Relaxed structures: Pd20Te7

In Pd20Te7, one Te atom in 7 (12-fold site) was replaced by B or N. All runs used one cell of 27 atoms, in which the atoms and the lattice relaxed.

Pd20Te7 (R-3), relaxed in r2SCAN+D3(BJ)-ATM:
{"group": "R-3", "cell": {"a": 11.909, "c": 11.206}, "sites": [["Pd", "6c", 0, 0, 0.3786], ["Pd", "18f", 0.001, 0.2284, 0.5467], ["Pd", "18f", 0.0344, 0.8614, 0.1806], ["Pd", "18f", 0.054, 0.7917, 0.9336], ["Te", "3a", 0, 0, 0], ["Te", "18f", 0.0334, 0.802, 0.6855]]}

B substituting for Te (12-fold site) in Pd20Te7 (R-3), 1 in 7, relaxed in r2SCAN:
{"group": "R-3", "cell": {"a": 10.445, "c": 14.415}, "sites": [["B", "3a", 0, 0, 0], ["Pd", "6c", 0, 0, 0.4092], ["Pd", "18f", 0.0064, 0.735, 0.4598], ["Pd", "18f", 0.0304, 0.8526, 0.2501], ["Pd", "18f", 0.0577, 0.8764, 0.912], ["Te", "18f", 0.0459, 0.7818, 0.6437]]}

B substituting for Te (12-fold site) in Pd20Te7 (R-3), 1 in 7, relaxed in PBEsol:
{"group": "R-3", "cell": {"a": 10.26, "c": 14.471}, "sites": [["B", "3a", 0, 0, 0], ["Pd", "6c", 0, 0, 0.4103], ["Pd", "18f", 0.0053, 0.7341, 0.4606], ["Pd", "18f", 0.0303, 0.854, 0.2505], ["Pd", "18f", 0.0631, 0.8793, 0.9112], ["Te", "18f", 0.0451, 0.7795, 0.6433]]}

B substituting for Te (12-fold site) in Pd20Te7 (R-3), 1 in 7, relaxed in r2SCAN+D3(BJ)-ATM:
{"group": "R-3", "cell": {"a": 10.383, "c": 14.412}, "sites": [["B", "3a", 0, 0, 0], ["Pd", "6c", 0, 0, 0.4096], ["Pd", "18f", 0.0059, 0.7342, 0.4597], ["Pd", "18f", 0.0302, 0.853, 0.2503], ["Pd", "18f", 0.0594, 0.8772, 0.9118], ["Te", "18f", 0.0456, 0.7813, 0.6433]]}

B substituting for Te (12-fold site) in Pd20Te7 (R-3), 1 in 7, relaxed in HSE06:
{"group": "R-3", "cell": {"a": 10.389, "c": 14.4}, "sites": [["B", "3a", 0, 0, 0], ["Pd", "6c", 0, 0, 0.4098], ["Pd", "18f", 0.0051, 0.7319, 0.4573], ["Pd", "18f", 0.0288, 0.8501, 0.2534], ["Pd", "18f", 0.0596, 0.8763, 0.9136], ["Te", "18f", 0.0441, 0.7814, 0.641]]}

N substituting for Te (12-fold site) in Pd20Te7 (R-3), 1 in 7, relaxed in r2SCAN:
{"group": "R-3", "cell": {"a": 11.375, "c": 12.42}, "sites": [["N", "3a", 0, 0, 0], ["Pd", "6c", 0, 0, 0.3916], ["Pd", "18f", 0.0205, 0.8599, 0.9071], ["Pd", "18f", 0.034, 0.7806, 0.4883], ["Pd", "18f", 0.0452, 0.8266, 0.2642], ["Te", "18f", 0.0596, 0.6039, 0.363]]}

N substituting for Te (12-fold site) in Pd20Te7 (R-3), 1 in 7, relaxed in PBEsol:
{"group": "R-3", "cell": {"a": 11.244, "c": 12.303}, "sites": [["N", "3a", 0, 0, 0], ["Pd", "6c", 0, 0, 0.3907], ["Pd", "18f", 0.0201, 0.8573, 0.9085], ["Pd", "18f", 0.033, 0.7811, 0.4842], ["Pd", "18f", 0.0432, 0.8256, 0.2593], ["Te", "18f", 0.0603, 0.6047, 0.3603]]}

N substituting for Te (12-fold site) in Pd20Te7 (R-3), 1 in 7, relaxed in r2SCAN+D3(BJ)-ATM:
{"group": "R-3", "cell": {"a": 11.325, "c": 12.372}, "sites": [["N", "3a", 0, 0, 0], ["Pd", "6c", 0, 0, 0.3911], ["Pd", "18f", 0.0211, 0.8593, 0.9074], ["Pd", "18f", 0.0333, 0.7804, 0.4864], ["Pd", "18f", 0.0443, 0.8264, 0.262], ["Te", "18f", 0.0602, 0.6044, 0.3615]]}

N substituting for Te (12-fold site) in Pd20Te7 (R-3), 1 in 7, relaxed in HSE06:
{"group": "R-3", "cell": {"a": 11.31, "c": 12.403}, "sites": [["N", "3a", 0, 0, 0], ["Pd", "6c", 0, 0, 0.3898], ["Pd", "18f", 0.0227, 0.859, 0.9101], ["Pd", "18f", 0.0329, 0.7781, 0.4838], ["Pd", "18f", 0.0409, 0.8249, 0.2599], ["Te", "18f", 0.0588, 0.7897, 0.6911]]}

N substituting for Te (12-fold site) in Pd20Te7 (R-3), 1 in 7, relaxed in HISS:
{"group": "R-3", "cell": {"a": 11.279, "c": 12.405}, "sites": [["N", "3a", 0, 0, 0], ["Pd", "6c", 0, 0, 0.3894], ["Pd", "18f", 0.0234, 0.8592, 0.9107], ["Pd", "18f", 0.033, 0.7769, 0.4824], ["Pd", "18f", 0.0397, 0.8245, 0.2594], ["Te", "18f", 0.0577, 0.7901, 0.6888]]}
